Relaxed structures: Cd2SSe

Biaxial strain was applied to Cd2SSe in the (0001) plane. Positive strain is tensile. Indices refer to the conventional cell of the ordered crystal (R3m). On the cubic axes of the simpler crystal in which S and Se aren't told apart, (0001) is of the type {111}. The atoms and the rest of the lattice relaxed, so that the only stress is the imposed one.

Cd2SSe (R3m), -1% biaxial strain in the (0001) plane, relaxed in PBEsol (VASP):
{"group": "R3m", "cell": {"a": 4.17, "c": 20.862}, "sites": [["Cd", "3a", 0, 0, 0.5028], ["Cd", "3a", 0, 0, 0.9956], ["S", "3a", 0, 0, 0.8749], ["Se", "3a", 0, 0, 0.3767]]}

Cd2SSe (R3m), -2% biaxial strain in the (0001) plane, relaxed in PBEsol (VASP):
{"group": "R3m", "cell": {"a": 4.128, "c": 21.051}, "sites": [["Cd", "3a", 0, 0, 0.0051], ["Cd", "3a", 0, 0, 0.4979], ["S", "3a", 0, 0, 0.1244], ["Se", "3a", 0, 0, 0.6226]]}

Cd2SSe (R3m), -3% biaxial strain in the (0001) plane, relaxed in PBEsol (VASP):
{"group": "R3m", "cell": {"a": 4.086, "c": 21.246}, "sites": [["Cd", "3a", 0, 0, 0.0057], ["Cd", "3a", 0, 0, 0.4986], ["S", "3a", 0, 0, 0.1237], ["Se", "3a", 0, 0, 0.6219]]}

Cd2SSe (R3m), -3% biaxial strain in the (0001) plane, other dimensions held, relaxed in PBEsol (VASP):
{"group": "R3m", "cell": {"a": 4.086, "c": 20.675}, "sites": [["Cd", "3a", 0, 0, 0.005], ["Cd", "3a", 0, 0, 0.4976], ["S", "3a", 0, 0, 0.1248], ["Se", "3a", 0, 0, 0.6226]]}
